Orthorhombic V2Co6P3 from first principles

The starting structure is that of Mo2Ni6P3 (Pmmn), with Mo replaced by V, and Ni replaced by Co.

VASP relaxed the atoms and the lattice in PBE, with PBE PAW potentials (P, V_pv, Co), a 520 eV cutoff, Gaussian smearing of 0.1 eV and 8×2×5 k-points along the computed cell's own vectors. The spins are collinear and spin–orbit coupling is left out, so no moment has an orbital part. An atom's moment is the part within a sphere round it, so the atoms' moments needn't add up to the cell's.

Computing times, on virtual CPUs of a shared Intel Xeon server
Method | k-points | Work | Runs | Total CPU time
PBE (VASP) | 8×2×5 | 1 cell of 22 atoms, relaxed | 2 | 3.4 h
A total includes any relaxation, mostly from another method's geometry, and further runs for band edges, spin states, other properties or references, whose cells and meshes can differ.

The PBE formation energy is against the pure elements, each relaxed by the same method, and has no fitted corrections. In a test on known compounds, such values lay typically 0.05 eV per atom from measured enthalpies, and over 0.18 in one case of ten. It doesn't show whether the crystal is stable against other compounds.

Net spin moment of the 22-atom cell: PBE gives 0.03 μB
Formation energy: PBE gives −0.534 eV/atom
Volume: PBE gives 11.10 Å³ per atom

In PBE the state given has no atom with a moment of 0.1 μB or more, and no gap or one of under 0.1 eV. Its spins started with sizes of 2.5 μB on V and 2.5 μB on Co. The crystal was relaxed from a start with parallel spins. No antiparallel start was tried, and one might keep its moments. The relaxation kept the symmetry of the atoms and their starting spins. Any distortions of under 0.02 Å were then averaged out.

The crystal is orthorhombic (Pmmn). Its 22-atom cell in POSCAR format:
V2Co6P3
1.0
3.4009 0 0
0 12.6356 0
0 0 5.6852
P V Co
6 4 12
Direct
0 0.3691 0.8139
0.5 0.8691 0.1861
0 0 0.6795
0.5 0.5 0.3205
0.5 0.1309 0.1861
0 0.6309 0.8139
0.5 0.6747 0.1309
0 0.8253 0.8691
0 0.1747 0.8691
0.5 0.3253 0.1309
0.5 0.1018 0.5675
0.5 0 0.9409
0.5 0.7126 0.6477
0 0.5 0.0591
0 0.7874 0.3523
0 0.2126 0.3523
0.5 0.5 0.7196
0 0 0.2804
0.5 0.8982 0.5675
0.5 0.2874 0.6477
0 0.6018 0.4325
0 0.3982 0.4325

Spin moments in μB, in the same order of atoms:
PBE: 0.00 0.00 0.00 0.00 0.00 0.00 0.00 0.00 0.00 0.00 0.00 0.00 0.00 0.00 0.00 0.00 0.01 0.01 0.00 0.00 0.00 0.00